Relaxed structures: SiS2

In SiS2, one Si atom in 16 was replaced by In or Bi. All runs used one cell of 48 atoms, in which the atoms and the lattice relaxed.

In substituting for Si in SiS2 (I-42d), 1 in 16, spin-polarized, relaxed in r2SCAN:
{"group": "I-4", "cell": {"a": 11.114, "c": 17.622}, "sites": [["In", "2a", 0, 0, 0], ["S", "8g", 0.1052, 0.6246, 0.9371], ["S", "8g", 0.1073, 0.1255, 0.4373], ["S", "8g", 0.1079, 0.6241, 0.4354], ["S", "8g", 0.1178, 0.8575, 0.8156], ["S", "8g", 0.1233, 0.353, 0.3088], ["S", "8g", 0.1261, 0.3684, 0.8063], ["S", "8g", 0.1273, 0.1442, 0.9317], ["S", "8g", 0.1294, 0.8583, 0.3131], ["Si", "2b", 0, 0, 0.5], ["Si", "4f", 0, 0.5, 0.0011], ["Si", "8g", 0.0016, 0.7515, 0.3739], ["Si", "8g", 0.0092, 0.2568, 0.8731], ["Si", "8g", 0.2435, 0.7514, 0.7529]]}

In substituting for Si in SiS2 (I-42d), 1 in 16, spin-polarized, relaxed in PBEsol:
{"group": "I-4", "cell": {"a": 10.979, "c": 17.476}, "sites": [["In", "2a", 0, 0, 0], ["S", "8g", 0.1095, 0.6248, 0.9369], ["S", "8g", 0.1116, 0.1257, 0.4375], ["S", "8g", 0.1123, 0.6241, 0.4356], ["S", "8g", 0.1181, 0.8617, 0.8154], ["S", "8g", 0.1234, 0.3576, 0.309], ["S", "8g", 0.1259, 0.3722, 0.8063], ["S", "8g", 0.129, 0.8626, 0.313], ["S", "8g", 0.1314, 0.1439, 0.9316], ["Si", "2b", 0, 0, 0.5], ["Si", "4f", 0, 0.5, 0.0009], ["Si", "8g", 0.0016, 0.7513, 0.374], ["Si", "8g", 0.009, 0.2563, 0.8731], ["Si", "8g", 0.2439, 0.7514, 0.7528]]}

In substituting for Si in SiS2 (I-42d), 1 in 16, spin-polarized, relaxed in r2SCAN+D4:
{"group": "I-4", "cell": {"a": 10.94, "c": 17.685}, "sites": [["In", "2a", 0, 0, 0], ["S", "8g", 0.1081, 0.6247, 0.937], ["S", "8g", 0.1104, 0.1256, 0.4374], ["S", "8g", 0.111, 0.624, 0.4354], ["S", "8g", 0.1178, 0.8605, 0.8155], ["S", "8g", 0.1229, 0.3562, 0.3087], ["S", "8g", 0.1265, 0.3712, 0.8067], ["S", "8g", 0.1292, 0.8614, 0.313], ["S", "8g", 0.1306, 0.1441, 0.9316], ["Si", "2b", 0, 0, 0.5], ["Si", "4f", 0, 0.5, 0.001], ["Si", "8g", 0.0016, 0.7515, 0.3739], ["Si", "8g", 0.0094, 0.2567, 0.8731], ["Si", "8g", 0.2436, 0.7515, 0.7528]]}

In substituting for Si in SiS2 (I-42d), 1 in 16, spin-polarized, relaxed in HSE06:
{"group": "I-4", "cell": {"a": 11.212, "c": 17.535}, "sites": [["In", "2a", 0, 0, 0], ["S", "8g", 0.1037, 0.6239, 0.9371], ["S", "8g", 0.1052, 0.1253, 0.4373], ["S", "8g", 0.1058, 0.6242, 0.4354], ["S", "8g", 0.1185, 0.855, 0.8156], ["S", "8g", 0.1239, 0.3512, 0.3092], ["S", "8g", 0.124, 0.1451, 0.932], ["S", "8g", 0.1256, 0.3661, 0.806], ["S", "8g", 0.1289, 0.8564, 0.313], ["Si", "2b", 0, 0, 0.5], ["Si", "4f", 0, 0.5, 0.0012], ["Si", "8g", 0.0013, 0.7515, 0.3739], ["Si", "8g", 0.0079, 0.2576, 0.8728], ["Si", "8g", 0.2441, 0.7511, 0.7527]]}

Bi substituting for Si in SiS2 (I-42d), 1 in 16, spin-polarized, relaxed in r2SCAN:
{"group": "I-4", "cell": {"a": 11.225, "c": 17.541}, "sites": [["Bi", "2a", 0, 0, 0], ["S", "8g", 0.1021, 0.6244, 0.9373], ["S", "8g", 0.1045, 0.1256, 0.4368], ["S", "8g", 0.106, 0.624, 0.4345], ["S", "8g", 0.1132, 0.8551, 0.8168], ["S", "8g", 0.1209, 0.349, 0.3064], ["S", "8g", 0.1294, 0.6294, 0.6944], ["S", "8g", 0.1329, 0.8567, 0.3136], ["S", "8g", 0.1338, 0.1507, 0.9285], ["Si", "2b", 0, 0, 0.5], ["Si", "4f", 0, 0.5, 0.0021], ["Si", "8g", 0.003, 0.7523, 0.3729], ["Si", "8g", 0.0124, 0.2615, 0.8719], ["Si", "8g", 0.241, 0.7529, 0.7539]]}

Bi substituting for Si in SiS2 (I-42d), 1 in 16, spin-polarized, relaxed in PBEsol:
{"group": "I-4", "cell": {"a": 11.115, "c": 17.355}, "sites": [["Bi", "2a", 0, 0, 0], ["S", "8g", 0.1058, 0.6247, 0.9371], ["S", "8g", 0.1084, 0.1257, 0.4369], ["S", "8g", 0.1099, 0.6241, 0.4347], ["S", "8g", 0.1133, 0.8588, 0.8167], ["S", "8g", 0.121, 0.3531, 0.3066], ["S", "8g", 0.1258, 0.6295, 0.6946], ["S", "8g", 0.1327, 0.8606, 0.3136], ["S", "8g", 0.1376, 0.1507, 0.9282], ["Si", "2b", 0, 0, 0.5], ["Si", "4f", 0, 0.5, 0.002], ["Si", "8g", 0.003, 0.7523, 0.373], ["Si", "8g", 0.0123, 0.2612, 0.8717], ["Si", "8g", 0.2415, 0.7529, 0.7539]]}

Bi substituting for Si in SiS2 (I-42d), 1 in 16, spin-polarized, relaxed in r2SCAN+D4:
{"group": "I-4", "cell": {"a": 11.06, "c": 17.575}, "sites": [["Bi", "2a", 0, 0, 0], ["S", "8g", 0.1048, 0.6245, 0.9373], ["S", "8g", 0.1075, 0.1257, 0.4369], ["S", "8g", 0.109, 0.624, 0.4344], ["S", "8g", 0.1132, 0.8579, 0.8169], ["S", "8g", 0.1204, 0.3519, 0.3062], ["S", "8g", 0.1266, 0.6299, 0.694], ["S", "8g", 0.1328, 0.8599, 0.3135], ["S", "8g", 0.137, 0.1507, 0.9285], ["Si", "2b", 0, 0, 0.5], ["Si", "4f", 0, 0.5, 0.0022], ["Si", "8g", 0.003, 0.7524, 0.3728], ["Si", "8g", 0.0126, 0.2614, 0.872], ["Si", "8g", 0.2412, 0.753, 0.7539]]}

Bi substituting for Si in SiS2 (I-42d), 1 in 16, spin-polarized, relaxed in HSE06:
{"group": "I-4", "cell": {"a": 11.299, "c": 17.504}, "sites": [["Bi", "2a", 0, 0, 0], ["S", "8g", 0.1007, 0.6243, 0.937], ["S", "8g", 0.1028, 0.1254, 0.4368], ["S", "8g", 0.1042, 0.6241, 0.4349], ["S", "8g", 0.1137, 0.8534, 0.8164], ["S", "8g", 0.1214, 0.3477, 0.307], ["S", "8g", 0.1289, 0.3686, 0.8051], ["S", "8g", 0.1308, 0.15, 0.9283], ["S", "8g", 0.1326, 0.8545, 0.3137], ["Si", "2b", 0, 0, 0.5], ["Si", "4f", 0, 0.5, 0.0017], ["Si", "8g", 0.0028, 0.752, 0.3731], ["Si", "8g", 0.0116, 0.2614, 0.8714], ["Si", "8g", 0.2415, 0.7529, 0.7537]]}
